Relaxed structures: AuAlAsI

Biaxial strain was applied to AuAlAsI in the (0001) plane. Positive strain is tensile. Indices refer to the conventional cell of the ordered crystal (R3m). The atoms and the rest of the lattice relaxed, so that the only stress is the imposed one.

AuAlAsI (R3m), unstable to distortion according to a learned potential, relaxed in PBE (VASP):
{"group": "R3m", "cell": {"a": 4.181, "c": 22.542}, "sites": [["Al", "3a", 0, 0, 0.01], ["As", "3a", 0, 0, 0.3713], ["Au", "3a", 0, 0, 0.4785], ["I", "3a", 0, 0, 0.8901]]}

AuAlAsI (R3m), -0.8% biaxial strain in the (0001) plane, relaxed in PBE (VASP):
{"group": "R3m", "cell": {"a": 4.147, "c": 22.664}, "sites": [["Al", "3a", 0, 0, 0.0096], ["As", "3a", 0, 0, 0.3717], ["Au", "3a", 0, 0, 0.4783], ["I", "3a", 0, 0, 0.8905]]}

AuAlAsI (R3m), +0.8% biaxial strain in the (0001) plane, relaxed in PBE (VASP):
{"group": "R3m", "cell": {"a": 4.214, "c": 22.422}, "sites": [["Al", "3a", 0, 0, 0.9896], ["As", "3a", 0, 0, 0.629], ["Au", "3a", 0, 0, 0.5212], ["I", "3a", 0, 0, 0.1102]]}

AuAlAsI (R3m), +1.6% biaxial strain in the (0001) plane, relaxed in PBE (VASP):
{"group": "R3m", "cell": {"a": 4.248, "c": 22.305}, "sites": [["Al", "3a", 0, 0, 0.0107], ["As", "3a", 0, 0, 0.3707], ["Au", "3a", 0, 0, 0.4791], ["I", "3a", 0, 0, 0.8894]]}

AuAlAsI (R3m), +1.6% biaxial strain in the (0001) plane, other dimensions held, relaxed in PBE (VASP):
{"group": "R3m", "cell": {"a": 4.248, "c": 22.542}, "sites": [["Al", "3a", 0, 0, 0.0104], ["As", "3a", 0, 0, 0.3711], ["Au", "3a", 0, 0, 0.4785], ["I", "3a", 0, 0, 0.89]]}
